Relaxed structures: WSTe

Biaxial strain was applied to WSTe in the (0001) plane. Positive strain is tensile. Indices refer to the conventional cell of the ordered crystal (R3m). The atoms and the rest of the lattice relaxed, so that the only stress is the imposed one.

WSTe (R3m), relaxed in r2SCAN+D3(BJ) (our DFT code):
{"group": "R3m", "cell": {"a": 3.345, "c": 40.062}, "sites": [["S", "3a", 0, 0, 0.2868], ["S", "3a", 0, 0, 0.8792], ["Te", "3a", 0, 0, 0.3708], ["Te", "3a", 0, 0, 0.7952], ["W", "3a", 0, 0, 0.5091], ["W", "3a", 0, 0, 0.9902]]}

WSTe (R3m), relaxed in BEEF-vdW (VASP):
{"group": "R3m", "cell": {"a": 3.375, "c": 42.305}, "sites": [["S", "3a", 0, 0, 0.29], ["S", "3a", 0, 0, 0.876], ["Te", "3a", 0, 0, 0.3704], ["Te", "3a", 0, 0, 0.7956], ["W", "3a", 0, 0, 0.5075], ["W", "3a", 0, 0, 0.9918]]}

WSTe (R3m), relaxed in r2SCAN+rVV10 (VASP):
{"group": "R3m", "cell": {"a": 3.347, "c": 40.323}, "sites": [["S", "3a", 0, 0, 0.2869], ["S", "3a", 0, 0, 0.8791], ["Te", "3a", 0, 0, 0.3704], ["Te", "3a", 0, 0, 0.7956], ["W", "3a", 0, 0, 0.5092], ["W", "3a", 0, 0, 0.9901]]}

WSTe (R3m), relaxed in rev-vdW-DF2 (CP2K):
{"group": "R3m", "cell": {"a": 3.38, "c": 40.311}, "sites": [["S", "3a", 0, 0, 0.286], ["S", "3a", 0, 0, 0.8799], ["Te", "3a", 0, 0, 0.3704], ["Te", "3a", 0, 0, 0.7956], ["W", "3a", 0, 0, 0.51], ["W", "3a", 0, 0, 0.9893]]}

WSTe (R3m), -1% biaxial strain in the (0001) plane, relaxed in r2SCAN+D3(BJ) (our DFT code):
{"group": "R3m", "cell": {"a": 3.312, "c": 40.265}, "sites": [["S", "3a", 0, 0, 0.2867], ["S", "3a", 0, 0, 0.8793], ["Te", "3a", 0, 0, 0.371], ["Te", "3a", 0, 0, 0.795], ["W", "3a", 0, 0, 0.5091], ["W", "3a", 0, 0, 0.9903]]}

WSTe (R3m), -1% biaxial strain in the (0001) plane, relaxed in rVV10 (our DFT code):
{"group": "R3m", "cell": {"a": 3.368, "c": 40.531}, "sites": [["S", "3a", 0, 0, 0.2862], ["S", "3a", 0, 0, 0.8798], ["Te", "3a", 0, 0, 0.3712], ["Te", "3a", 0, 0, 0.7948], ["W", "3a", 0, 0, 0.5094], ["W", "3a", 0, 0, 0.99]]}

WSTe (R3m), -1% biaxial strain in the (0001) plane, relaxed in r2SCAN+rVV10 (VASP):
{"group": "R3m", "cell": {"a": 3.314, "c": 40.538}, "sites": [["S", "3a", 0, 0, 0.2869], ["S", "3a", 0, 0, 0.8791], ["Te", "3a", 0, 0, 0.3705], ["Te", "3a", 0, 0, 0.7954], ["W", "3a", 0, 0, 0.5091], ["W", "3a", 0, 0, 0.9902]]}

WSTe (R3m), -1% biaxial strain in the (0001) plane, relaxed in rev-vdW-DF2 (CP2K):
{"group": "R3m", "cell": {"a": 3.346, "c": 40.538}, "sites": [["S", "3a", 0, 0, 0.12], ["S", "3a", 0, 0, 0.714], ["Te", "3a", 0, 0, 0.2045], ["Te", "3a", 0, 0, 0.6295], ["W", "3a", 0, 0, 0.0106], ["W", "3a", 0, 0, 0.4901]]}

WSTe (R3m), +1% biaxial strain in the (0001) plane, relaxed in r2SCAN+D3(BJ) (our DFT code):
{"group": "R3m", "cell": {"a": 3.379, "c": 39.856}, "sites": [["S", "3a", 0, 0, 0.1209], ["S", "3a", 0, 0, 0.7132], ["Te", "3a", 0, 0, 0.2047], ["Te", "3a", 0, 0, 0.6294], ["W", "3a", 0, 0, 0.0098], ["W", "3a", 0, 0, 0.4908]]}

WSTe (R3m), +1% biaxial strain in the (0001) plane, relaxed in rVV10 (our DFT code):
{"group": "R3m", "cell": {"a": 3.436, "c": 40.044}, "sites": [["S", "3a", 0, 0, 0.2863], ["S", "3a", 0, 0, 0.8797], ["Te", "3a", 0, 0, 0.371], ["Te", "3a", 0, 0, 0.795], ["W", "3a", 0, 0, 0.5095], ["W", "3a", 0, 0, 0.9899]]}

WSTe (R3m), +1% biaxial strain in the (0001) plane, relaxed in r2SCAN+rVV10 (VASP):
{"group": "R3m", "cell": {"a": 3.381, "c": 40.093}, "sites": [["S", "3a", 0, 0, 0.121], ["S", "3a", 0, 0, 0.713], ["Te", "3a", 0, 0, 0.2043], ["Te", "3a", 0, 0, 0.6298], ["W", "3a", 0, 0, 0.0099], ["W", "3a", 0, 0, 0.4907]]}

WSTe (R3m), +1% biaxial strain in the (0001) plane, relaxed in rev-vdW-DF2 (CP2K):
{"group": "R3m", "cell": {"a": 3.413, "c": 40.06}, "sites": [["S", "3a", 0, 0, 0.2861], ["S", "3a", 0, 0, 0.8798], ["Te", "3a", 0, 0, 0.3704], ["Te", "3a", 0, 0, 0.7956], ["W", "3a", 0, 0, 0.51], ["W", "3a", 0, 0, 0.9894]]}

WSTe (R3m), +2% biaxial strain in the (0001) plane, relaxed in r2SCAN+D3(BJ) (our DFT code):
{"group": "R3m", "cell": {"a": 3.412, "c": 39.647}, "sites": [["S", "3a", 0, 0, 0.1209], ["S", "3a", 0, 0, 0.7131], ["Te", "3a", 0, 0, 0.2046], ["Te", "3a", 0, 0, 0.6295], ["W", "3a", 0, 0, 0.0098], ["W", "3a", 0, 0, 0.4908]]}

WSTe (R3m), +2% biaxial strain in the (0001) plane, relaxed in rVV10 (our DFT code):
{"group": "R3m", "cell": {"a": 3.47, "c": 39.807}, "sites": [["S", "3a", 0, 0, 0.1204], ["S", "3a", 0, 0, 0.7137], ["Te", "3a", 0, 0, 0.205], ["Te", "3a", 0, 0, 0.6291], ["W", "3a", 0, 0, 0.0101], ["W", "3a", 0, 0, 0.4905]]}

WSTe (R3m), +2% biaxial strain in the (0001) plane, relaxed in BEEF-vdW (VASP):
{"group": "R3m", "cell": {"a": 3.442, "c": 41.88}, "sites": [["S", "3a", 0, 0, 0.1241], ["S", "3a", 0, 0, 0.7099], ["Te", "3a", 0, 0, 0.2041], ["Te", "3a", 0, 0, 0.6299], ["W", "3a", 0, 0, 0.0083], ["W", "3a", 0, 0, 0.4923]]}

WSTe (R3m), +2% biaxial strain in the (0001) plane, relaxed in r2SCAN+rVV10 (VASP):
{"group": "R3m", "cell": {"a": 3.414, "c": 39.864}, "sites": [["S", "3a", 0, 0, 0.287], ["S", "3a", 0, 0, 0.879], ["Te", "3a", 0, 0, 0.3701], ["Te", "3a", 0, 0, 0.7958], ["W", "3a", 0, 0, 0.5093], ["W", "3a", 0, 0, 0.9901]]}

WSTe (R3m), +2% biaxial strain in the (0001) plane, relaxed in rev-vdW-DF2 (CP2K):
{"group": "R3m", "cell": {"a": 3.447, "c": 39.823}, "sites": [["S", "3a", 0, 0, 0.1201], ["S", "3a", 0, 0, 0.7139], ["Te", "3a", 0, 0, 0.2043], ["Te", "3a", 0, 0, 0.6298], ["W", "3a", 0, 0, 0.0107], ["W", "3a", 0, 0, 0.49]]}

WSTe (R3m), +2% biaxial strain in the (0001) plane, other dimensions held, relaxed in r2SCAN+D3(BJ) (our DFT code):
{"group": "R3m", "cell": {"a": 3.412, "c": 40.065}, "sites": [["S", "3a", 0, 0, 0.1213], ["S", "3a", 0, 0, 0.7128], ["Te", "3a", 0, 0, 0.2041], ["Te", "3a", 0, 0, 0.6299], ["W", "3a", 0, 0, 0.0099], ["W", "3a", 0, 0, 0.4908]]}

WSTe (R3m), +2% biaxial strain in the (0001) plane, other dimensions held, relaxed in rVV10 (our DFT code):
{"group": "R3m", "cell": {"a": 3.47, "c": 40.283}, "sites": [["S", "3a", 0, 0, 0.1207], ["S", "3a", 0, 0, 0.7133], ["Te", "3a", 0, 0, 0.2044], ["Te", "3a", 0, 0, 0.6296], ["W", "3a", 0, 0, 0.0102], ["W", "3a", 0, 0, 0.4905]]}

WSTe (R3m), +2% biaxial strain in the (0001) plane, other dimensions held, relaxed in r2SCAN+rVV10 (VASP):
{"group": "R3m", "cell": {"a": 3.414, "c": 40.324}, "sites": [["S", "3a", 0, 0, 0.2873], ["S", "3a", 0, 0, 0.8787], ["Te", "3a", 0, 0, 0.3696], ["Te", "3a", 0, 0, 0.7964], ["W", "3a", 0, 0, 0.5094], ["W", "3a", 0, 0, 0.99]]}

WSTe (R3m), +2% biaxial strain in the (0001) plane, other dimensions held, relaxed in rev-vdW-DF2 (CP2K):
{"group": "R3m", "cell": {"a": 3.447, "c": 40.306}, "sites": [["S", "3a", 0, 0, 0.1205], ["S", "3a", 0, 0, 0.7136], ["Te", "3a", 0, 0, 0.2037], ["Te", "3a", 0, 0, 0.6304], ["W", "3a", 0, 0, 0.0108], ["W", "3a", 0, 0, 0.4899]]}
